Computed properties of Ag2GaS3 (Cc)

The starting structure is a calculated one from the Open Quantum Materials Database.

Our DFT code relaxed the cell in r2SCAN, with our DFT code's soft PAW datasets, plane waves to 500 eV, Gaussian smearing of 0.1 eV. That geometry also served for the hybrid HSE06 (our DFT code). A copy was also relaxed with PBEsol (our DFT code).

Computing times, on virtual CPUs of a shared AMD EPYC server
Method | k-points | One run
r2SCAN (our DFT code) | 5×5×5 | 2.6 min on 1 CPU
r2SCAN (VASP) | 5×5×5 | not given
PBEsol (our DFT code) | 5×5×5 | 91 s on 1 CPU
r2SCAN+D4 (our DFT code) | 5×5×5 | 1.7 min on 1 CPU
r2SCAN-L (VASP) | 5×5×5 | not given
HSE06 (our DFT code) | 5×5×5 | 5.2 min on 6 CPUs
HISS (our DFT code) | 5×5×5 | 3.2 min on 6 CPUs
One run is the wall time to compute the 12-atom cell from scratch, at fixed geometry with those k-points, plus any analysis of its bands, orbitals and charges, which differs between methods.

The formation energy's elemental references include the S8 molecule. HSE06 tends to make a metal's bands too wide and its moments too large, so a GGA is often nearer to measurement. The density of states is a broadened average over interpolated bands, and can be 20% or more from the value at the Fermi level itself.

Property | Method and value
Formation energy (eV/atom) | r2SCAN gives −0.401, PBEsol gives −0.314
Volume per atom (Å³) | r2SCAN gives 21.95, PBEsol gives 21.28
Bulk modulus (GPa) | PBEsol gives 71
Density of states within 0.4 eV of E_F (states/eV per atom) | r2SCAN gives 0.51, HSE06 gives 0.43, PBEsol gives 0.49
Shear modulus (GPa) | PBEsol gives 15
Debye temperature from elasticity (K) | PBEsol gives 209

It has no band gap in r2SCAN, and the states at the Fermi level are mainly S p and Ag d. It has none in HSE06 or HISS either.

At 0 K, PBEsol finds no imaginary vibration at the zone centre.

The crystal is monoclinic (Cc). Its primitive cell in fractional coordinates:
a, b, c = 6.965, 6.965, 6.684 Å; α, β, γ = 98.41°, 98.41°, 121.62°
S 0.9482 0.7848 0.1135
S 0.7848 0.9482 0.6135
S 0.1567 0.623 0.6132
S 0.623 0.1567 0.1132
S 0.3221 0.4672 0.1485
S 0.4672 0.3221 0.6485
Ga 0.5958 0.4394 0.0116
Ga 0.4394 0.5958 0.5116
Ag 0.9089 0.0884 0.9985
Ag 0.0884 0.9089 0.4985
Ag 0.7527 0.2574 0.4997
Ag 0.2574 0.7527 0.9997